Computed properties of CdTaNi2 (P4/mmm)

CdTaNi2 was modelled from MgTaNi2 (P4/mmm) by replacing Mg by Cd.

Method
The geometry is from r2SCAN (our DFT code, 500 eV cutoff) under symmetry constraints. Values from the hybrid HSE06 (our DFT code) and PBEsol (our DFT code) follow a separate relaxation.

Computing times, on virtual CPUs of a shared AMD EPYC server
Method | k-points | One run
r2SCAN (our DFT code) | 13×13×7 | 46 s on 1 CPU
r2SCAN (VASP) | 13×13×7 | not given
PBEsol (our DFT code) | 13×13×7 | 23 s on 1 CPU
MS2 (VASP) | 13×13×7 | not given
mBEEF (VASP) | 13×13×7 | not given
HSE06 (our DFT code) | 11×11×6 | 55 s on 4 CPUs
HSEsol (our DFT code) | 11×11×6 | 55 s on 4 CPUs
RPA@r2SCAN (VASP) | n/a | not given
One run is the wall time to compute the 4-atom cell from scratch, at fixed geometry with those k-points, plus any analysis of its bands, orbitals and charges, which differs between methods. The RPA's time for a cell covers about twenty starts of its program, on the primitive cell and several k-meshes, which count as one run.

The properties listed below are for a state with no moment on Ni. HSE06 tends to make a metal's bands too wide and its moments too large, so a GGA is often nearer to measurement. The density of states is a broadened average over interpolated bands, and can be 20% or more from the value at the Fermi level itself.

Structure
The crystal is tetragonal (P4/mmm). Its primitive cell in POSCAR format:
CdTaNi2
1.0
3.1044 0 0
0 3.1044 0
0 0 6.1719
Cd Ni Ta
1 2 1
Direct
0 0 0
0.5 0.5 0.2889
0.5 0.5 0.7111
0 0 0.5

Stability
At 0 K, PBEsol finds no imaginary vibration at the zone centre, though the machine-learned potential SevenNet-l3i5 finds it unstable, with imaginary vibration in a supercell of 16 atoms (down to 66i cm⁻¹). The RPA's numerical error is about 5 meV per atom in a crystal with a clear gap and 15 in one without, or at times three times that, so it doesn't resolve smaller differences. Its formation energies count from magnetic elements whose own energies can be 0.1 to 0.2 eV per atom off. In RPA@r2SCAN (VASP), at the r2SCAN geometry, this crystal's formation energy from the elements is −0.140 eV/atom.

Properties
Property | Method and value
Formation energy (eV/atom) | r2SCAN gives −0.119, HSE06 gives −0.136, PBEsol gives −0.141
Volume per atom (Å³) | r2SCAN gives 14.87, HSE06 gives 14.93, PBEsol gives 14.62
Bulk modulus (GPa) | PBEsol gives 150
Density of states at E_F (states/eV per atom) | r2SCAN gives 0.43, HSE06 gives 0.27, PBEsol gives 0.50
Shear modulus (GPa) | PBEsol gives 57
Debye temperature from elasticity (K) | PBEsol gives 302

It has no band gap in r2SCAN, and the states at the Fermi level are mainly Ni d and Ta d. It has none in HSE06 or HSEsol either. The machine-learned potential SevenNet-l3i5 disagrees on the shear modulus, giving 23 GPa.